Monoclinic TiSb3P from first principles

This crystal was derived from TiBi4 (Ibam) by replacing Bi by P, then replacing 75% of the P by Sb in an ordered pattern.

The DFT code relaxed the cell in PBEsol, with the DFT code's soft PAW datasets, plane waves to 420 eV, Gaussian smearing of 0.1 eV. A copy was also relaxed with the hybrid HSE06, the machine-learned potential SevenNet-0 and r2SCAN.

Computing times, on virtual CPUs of a shared AMD EPYC server
Method | k-points | One run
PBEsol | 8×8×11 | 84 s on 1 CPU
r2SCAN | 8×8×11 | 75 s on 1 CPU
HSE06 | 7×7×9 | 65 s on 6 CPUs
SevenNet-0 | n/a | under 1 s on 1 CPU
One run is the wall time to compute the 5-atom cell from scratch, at fixed geometry with those k-points, plus any analysis of its bands, orbitals and charges, which differs between methods.

The cell's proportions changed by 22% as it relaxed. PBEsol: This metal's shear constants change too much with the k-mesh or smearing to give. The formation energy's elemental references include orthorhombic P. HSE06 tends to make a metal's bands too wide and its moments too large, so a GGA is often nearer to measurement. The density of states is a broadened average over interpolated bands, and can be 20% or more from the value at the Fermi level itself.

data_TiSb3P
_symmetry_space_group_name_H-M 'Pm'
_symmetry_Int_Tables_number 6
_cell_length_a 6.095
_cell_length_b 3.227
_cell_length_c 6.421
_cell_angle_alpha 90
_cell_angle_beta 112.77
_cell_angle_gamma 90
loop_
_atom_site_label
_atom_site_fract_x
_atom_site_fract_y
_atom_site_fract_z
Ti1 0.0047 0.5 0.9658
Sb1 0.9072 0 0.2974
P1 0.1121 0 0.7398
Sb2 0.569 0 0.7457
Sb3 0.4069 0 0.2513

Property | PBEsol | HSE06 | SevenNet-0 | r2SCAN
Formation energy (eV/atom) | −0.144 | −0.095 | −0.232 | −0.114
Volume per atom (Å³) | 23.29 | 23.52 | 23.58 | 24.09
Bulk modulus (GPa) | 68 | 68 | 63 | 65
Density of states within 0.4 eV of E_F (states/eV per atom) | 0.63 | 0.46 | n/a | 0.59

It has no band gap in PBEsol, and the states at the Fermi level are mainly Ti d and Sb p. It has none in HSE06 either.

At 0 K, PBEsol finds no imaginary vibration at the zone centre.